Relaxed structures: ZrF4

In ZrF4, every Zr atom was replaced by Ti or Pb. Each began in the structure of ZrF4, and the atoms and the lattice relaxed within its symmetry.

ZrF4 (Fdd2), relaxed in r2SCAN:
{"group": "Fdd2", "cell": {"a": 9.674, "b": 10.588, "c": 5.748}, "sites": [["F", "16b", 0.1168, 0.0967, 0.2618], ["F", "16b", 0.1233, 0.0782, 0.7869], ["Zr", "8a", 0, 0, 0.0008]]}

ZrF4 (Fdd2), relaxed in PBEsol:
{"group": "Fdd2", "cell": {"a": 9.534, "b": 10.589, "c": 6.069}, "sites": [["F", "16b", 0.1129, 0.0981, 0.2513], ["F", "16b", 0.1237, 0.0796, 0.7981], ["Zr", "8a", 0, 0, 0.9991]]}

TiF4 (Fdd2), relaxed in r2SCAN (doubtful: two programs disagree under PBEsol):
{"group": "Fdd2", "cell": {"a": 9.27, "b": 9.339, "c": 5.842}, "sites": [["F", "16b", 0.1031, 0.0997, 0.801], ["F", "16b", 0.1042, 0.1023, 0.2511], ["Ti", "8a", 0, 0, 0.9936]]}

TiF4 (Fdd2), relaxed in PBEsol (doubtful: two programs disagree under PBEsol):
{"group": "Fdd2", "cell": {"a": 9.229, "b": 9.271, "c": 6.108}, "sites": [["F", "16b", 0.1026, 0.1017, 0.2424], ["F", "16b", 0.1035, 0.1016, 0.8104], ["Ti", "8a", 0, 0, 0.9925]]}

PbF4 (I41/amd), relaxed in r2SCAN:
{"group": "I4_1/amd", "origin": 2, "cell": {"a": 6.635, "c": 6.007}, "sites": [["F", "16h", 0, 0.0588, 0.6943], ["Pb", "4b", 0, 0.25, 0.375]]}

PbF4 (I41/amd), relaxed in PBEsol:
{"group": "I4_1/amd", "origin": 2, "cell": {"a": 6.64, "c": 6.121}, "sites": [["F", "16h", 0, 0.0605, 0.1914], ["Pb", "4a", 0, 0.25, 0.875]]}

PbF4 (Fdd2), held on the lattice of ZrF4, relaxed in r2SCAN (doubtful: two programs disagree under PBEsol):
{"group": "Fdd2", "cell": {"a": 9.641, "b": 10.624, "c": 5.746}, "sites": [["F", "16b", 0.1045, 0.0933, 0.2559], ["F", "16b", 0.1099, 0.3572, 0.0581], ["Pb", "8a", 0, 0, 0.9701]]}

PbF4 (Fdd2), held on the lattice of ZrF4, relaxed in PBEsol (doubtful: two programs disagree under PBEsol):
{"group": "Fdd2", "cell": {"a": 9.54, "b": 10.589, "c": 6.063}, "sites": [["F", "16b", 0.0984, 0.0953, 0.2451], ["F", "16b", 0.1087, 0.3625, 0.0708], ["Pb", "8a", 0, 0, 0.9661]]}
